Relaxed structures: HfWC

One point defect at a time was put into HfWC: C vacancy; W vacancy. The perfect cell has 27 atoms. Its lattice was held, and the atoms relaxed.

A neutral C vacancy in HfWC (P3m1), 27-atom cell, relaxed in PBEsol (VASP):
{"group": "R3m", "cell": {"a": 9.279, "c": 14.965}, "sites": [["C", "3a", 0, 0, 0.3311], ["C", "3a", 0, 0, 0.6611], ["C", "18c", 0.0007, 0.332, 0.9956], ["Hf", "9b", 0.2197, 0.4393, 0.7571], ["Hf", "9b", 0.2215, 0.443, 0.086], ["Hf", "9b", 0.2221, 0.111, 0.7508], ["W", "9b", 0.1062, 0.5531, 0.2507], ["W", "9b", 0.11, 0.22, 0.9164], ["W", "9b", 0.1102, 0.2204, 0.2517]]}

A neutral W vacancy in HfWC (P3m1), 27-atom cell, relaxed in PBEsol (VASP):
{"group": "R3m", "cell": {"a": 9.279, "c": 14.965}, "sites": [["C", "9b", 0.2178, 0.4356, 0.1071], ["C", "9b", 0.2217, 0.4434, 0.4393], ["C", "9b", 0.2221, 0.111, 0.107], ["Hf", "9b", 0.1091, 0.2183, 0.2011], ["Hf", "9b", 0.1096, 0.2192, 0.5264], ["Hf", "9b", 0.111, 0.222, 0.8636], ["W", "3a", 0, 0, 0.0269], ["W", "3a", 0, 0, 0.6968], ["W", "18c", 0.001, 0.3394, 0.6968]]}
